Relaxed structures: In3GaSe2S2

In In3GaSe2S2, one S atom in 8 (site 2 of 2) was replaced by P, As or Br. All runs used one cell of 32 atoms, in which the atoms and the lattice relaxed.

P substituting for S (site 2 of 2) in In3GaSe2S2 (P3m1), 1 in 8, spin-polarized, relaxed in PBE+D3(BJ):
{"group": "P3m1", "cell": {"a": 7.832, "c": 15.85}, "sites": [["Ga", "1a", 0, 0, 0.9138], ["Ga", "3d", 0.001, 0.5005, 0.9127], ["In", "1a", 0, 0, 0.0796], ["In", "1b", "1/3", "2/3", 0.4158], ["In", "1b", "1/3", "2/3", 0.5916], ["In", "3d", 0.0008, 0.5004, 0.0787], ["In", "3d", 0.3198, 0.1599, 0.596], ["In", "3d", 0.3349, 0.1674, 0.4194], ["P", "1a", 0, 0, 0.6757], ["S", "1c", "2/3", "1/3", 0.1509], ["S", "3d", 0.1669, 0.3338, 0.1522], ["S", "3d", 0.5001, 0.0003, 0.6628], ["Se", "1a", 0, 0, 0.3348], ["Se", "1c", "2/3", "1/3", 0.8441], ["Se", "3d", 0.1659, 0.3317, 0.8434], ["Se", "3d", 0.5009, 0.0018, 0.3327]]}

As substituting for S (site 2 of 2) in In3GaSe2S2 (P3m1), 1 in 8, spin-polarized, relaxed in PBE+D3(BJ):
{"group": "P3m1", "cell": {"a": 7.85, "c": 15.898}, "sites": [["As", "1a", 0, 0, 0.6802], ["Ga", "1a", 0, 0, 0.9153], ["Ga", "3d", 0.0003, 0.5001, 0.9136], ["In", "1a", 0, 0, 0.0806], ["In", "1b", "1/3", "2/3", 0.4154], ["In", "1b", "1/3", "2/3", 0.5909], ["In", "3d", 0.0004, 0.5002, 0.0792], ["In", "3d", 0.3233, 0.1617, 0.5941], ["In", "3d", 0.3354, 0.1677, 0.4181], ["S", "1c", "2/3", "1/3", 0.1512], ["S", "3d", 0.1671, 0.3342, 0.1521], ["S", "3d", 0.5001, 0.0002, 0.6615], ["Se", "1a", 0, 0, 0.3345], ["Se", "1c", "2/3", "1/3", 0.8448], ["Se", "3d", 0.1659, 0.3318, 0.845], ["Se", "3d", 0.5006, 0.0011, 0.332]]}

Br substituting for S (site 2 of 2) in In3GaSe2S2 (P3m1), 1 in 8, spin-polarized, relaxed in PBE+D3(BJ):
{"group": "P3m1", "cell": {"a": 7.823, "c": 16.256}, "sites": [["Br", "1a", 0, 0, 0.6647], ["Ga", "1a", 0, 0, 0.9186], ["Ga", "3d", 0.5004, 0.0008, 0.9183], ["In", "1a", 0, 0, 0.0802], ["In", "1b", "1/3", "2/3", 0.4198], ["In", "1b", "1/3", "2/3", 0.5919], ["In", "3d", 0.3318, 0.1659, 0.4136], ["In", "3d", 0.3737, 0.1868, 0.5833], ["In", "3d", 0.5003, 0.0006, 0.0801], ["S", "1c", "2/3", "1/3", 0.1528], ["S", "3d", 0.0033, 0.5017, 0.6663], ["S", "3d", 0.1668, 0.3336, 0.152], ["Se", "1a", 0, 0, 0.3299], ["Se", "1c", "2/3", "1/3", 0.8493], ["Se", "3d", 0.0041, 0.5021, 0.3338], ["Se", "3d", 0.1668, 0.3336, 0.8502]]}
